Computed properties of La2Ti2O5Te (P4/mmm)

La2Ti2O5Te was derived from La2Ti2O5S (P4/mmm; itself made from LaTiO3 by substitution) by replacing S by Te.

We optimised the atoms and lattice with plane-wave PBEsol in VASP, keeping the symmetry. For comparison we relaxed it with the machine-learned potential MACE-MPA-0.

Computing times, on virtual CPUs of a shared server
Method | k-points | One run
PBEsol (VASP) | 8×8×4 | 3.4 min on 2 CPUs
SCAN (VASP) | 8×8×4 | 12 min on 2 CPUs
MACE-MPA-0 | n/a | under 1 s on 1 CPU
One run is the wall time to compute the 10-atom cell from scratch, at fixed geometry with those k-points, plus any analysis of its bands, orbitals and charges, which differs between methods.

A machine-learned potential finds that this structure, once disturbed, distorts and gains at least 263 meV per atom. The density of states is a broadened average over interpolated bands, and can be 20% or more from the value at the Fermi level itself.

data_La2Ti2O5Te
_symmetry_space_group_name_H-M 'P4/mmm'
_symmetry_Int_Tables_number 123
_cell_length_a 4.077
_cell_length_b 4.077
_cell_length_c 9.211
_cell_angle_alpha 90
_cell_angle_beta 90
_cell_angle_gamma 90
loop_
_atom_site_label
_atom_site_fract_x
_atom_site_fract_y
_atom_site_fract_z
O1 0 0.5 0.1949
O2 0.5 0.5 0
Te1 0.5 0.5 0.5
Ti1 0.5 0.5 0.1996
La1 0 0 0
La2 0 0 0.5

At 0 K, MACE-MPA-0 finds it unstable against strain.

Formation energy (eV/atom): PBEsol gives −2.655, MACE-MPA-0 gives −2.668
Volume per atom (Å³): PBEsol gives 15.31, MACE-MPA-0 gives 16.05
Density of states at E_F (states/eV per atom): PBEsol gives 0.42

It has no band gap in PBEsol, and the states at the Fermi level are mainly Ti d.